Relaxed structures: GeSe2

Biaxial strain was applied to GeSe2 in the (100) plane. Positive strain is tensile. The atoms and the rest of the lattice relaxed, so that the only stress is the imposed one.

GeSe2 (Fdd2), relaxed in r2SCAN (VASP):
{"group": "Fdd2", "cell": {"a": 12.427, "b": 23.875, "c": 7.386}, "sites": [["Ge", "8a", 0, 0, 0.9918], ["Ge", "16b", 0.1235, 0.1126, 0.2538], ["Se", "16b", 0.0493, 0.4261, 0.2925], ["Se", "16b", 0.0617, 0.371, 0.8053], ["Se", "16b", 0.0885, 0.2711, 0.3997]]}

GeSe2 (Fdd2), -2.4% biaxial strain in the (100) plane, relaxed in r2SCAN (VASP):
{"group": "Fdd2", "cell": {"a": 12.618, "b": 23.299, "c": 7.204}, "sites": [["Ge", "8a", 0, 0, 0.0128], ["Ge", "16b", 0.1246, 0.1382, 0.9938], ["Se", "16b", 0.0471, 0.0757, 0.2158], ["Se", "16b", 0.0563, 0.1305, 0.6872], ["Se", "16b", 0.0904, 0.2318, 0.0996]]}

GeSe2 (Fdd2), -2.4% biaxial strain in the (100) plane, relaxed in PBEsol (GPAW):
{"group": "Fdd2", "cell": {"a": 12.592, "b": 22.983, "c": 6.909}, "sites": [["Ge", "8a", 0, 0, 0.0155], ["Ge", "16b", 0.119, 0.1401, 0.9937], ["Se", "16b", 0.041, 0.0777, 0.2296], ["Se", "16b", 0.0495, 0.1315, 0.6744], ["Se", "16b", 0.0873, 0.2363, 0.0973]]}

GeSe2 (Fdd2), -1.2% biaxial strain in the (100) plane, relaxed in r2SCAN (VASP):
{"group": "Fdd2", "cell": {"a": 12.523, "b": 23.585, "c": 7.292}, "sites": [["Ge", "8a", 0, 0, 0.0107], ["Ge", "16b", 0.1248, 0.3879, 0.245], ["Se", "16b", 0.0479, 0.0749, 0.2118], ["Se", "16b", 0.0586, 0.1298, 0.6908], ["Se", "16b", 0.0894, 0.2305, 0.1]]}

GeSe2 (Fdd2), -1.2% biaxial strain in the (100) plane, relaxed in PBEsol (GPAW):
{"group": "Fdd2", "cell": {"a": 12.491, "b": 23.266, "c": 6.994}, "sites": [["Ge", "8a", 0, 0, 0.9857], ["Ge", "16b", 0.1198, 0.3603, 0.5059], ["Se", "16b", 0.0429, 0.4231, 0.2742], ["Se", "16b", 0.052, 0.3692, 0.8228], ["Se", "16b", 0.0862, 0.2654, 0.4014]]}

GeSe2 (Fdd2), +1.2% biaxial strain in the (100) plane, relaxed in r2SCAN (VASP):
{"group": "Fdd2", "cell": {"a": 12.34, "b": 24.158, "c": 7.469}, "sites": [["Ge", "8a", 0, 0, 0.0059], ["Ge", "16b", 0.1225, 0.387, 0.2474], ["Se", "16b", 0.0504, 0.0731, 0.2036], ["Se", "16b", 0.0645, 0.1283, 0.6984], ["Se", "16b", 0.0878, 0.2275, 0.1004]]}

GeSe2 (Fdd2), +1.2% biaxial strain in the (100) plane, relaxed in PBEsol (GPAW):
{"group": "Fdd2", "cell": {"a": 12.307, "b": 23.831, "c": 7.163}, "sites": [["Ge", "8a", 0, 0, 0.0104], ["Ge", "16b", 0.1229, 0.1386, 0.9953], ["Se", "16b", 0.0477, 0.0748, 0.2177], ["Se", "16b", 0.0588, 0.129, 0.6838], ["Se", "16b", 0.0843, 0.2308, 0.1008]]}

GeSe2 (Fdd2), +2.4% biaxial strain in the (100) plane, relaxed in r2SCAN (VASP):
{"group": "Fdd2", "cell": {"a": 12.252, "b": 24.445, "c": 7.558}, "sites": [["Ge", "8a", 0, 0, 0.9968], ["Ge", "16b", 0.1211, 0.1134, 0.2513], ["Se", "16b", 0.0518, 0.4279, 0.3004], ["Se", "16b", 0.0677, 0.3725, 0.7975], ["Se", "16b", 0.087, 0.274, 0.3995]]}

GeSe2 (Fdd2), +2.4% biaxial strain in the (100) plane, relaxed in PBEsol (GPAW):
{"group": "Fdd2", "cell": {"a": 12.218, "b": 24.114, "c": 7.248}, "sites": [["Ge", "8a", 0, 0, 0.0078], ["Ge", "16b", 0.1247, 0.1379, 0.9962], ["Se", "16b", 0.0502, 0.0736, 0.2136], ["Se", "16b", 0.0626, 0.1278, 0.6875], ["Se", "16b", 0.0834, 0.2289, 0.1015]]}

GeSe2 (Fdd2), +2.4% biaxial strain in the (100) plane, other dimensions held, relaxed in r2SCAN (VASP):
{"group": "Fdd2", "cell": {"a": 12.429, "b": 24.445, "c": 7.558}, "sites": [["Ge", "8a", 0, 0, 0.9962], ["Ge", "16b", 0.1201, 0.1138, 0.2516], ["Se", "16b", 0.0524, 0.4279, 0.3007], ["Se", "16b", 0.0666, 0.3719, 0.7975], ["Se", "16b", 0.0897, 0.2743, 0.3993]]}

GeSe2 (Fdd2), +2.4% biaxial strain in the (100) plane, other dimensions held, relaxed in PBEsol (GPAW):
{"group": "Fdd2", "cell": {"a": 12.397, "b": 24.114, "c": 7.248}, "sites": [["Ge", "8a", 0, 0, 0.0087], ["Ge", "16b", 0.1248, 0.3877, 0.2462], ["Se", "16b", 0.0494, 0.0739, 0.2132], ["Se", "16b", 0.0608, 0.1287, 0.688], ["Se", "16b", 0.0863, 0.2289, 0.1011]]}
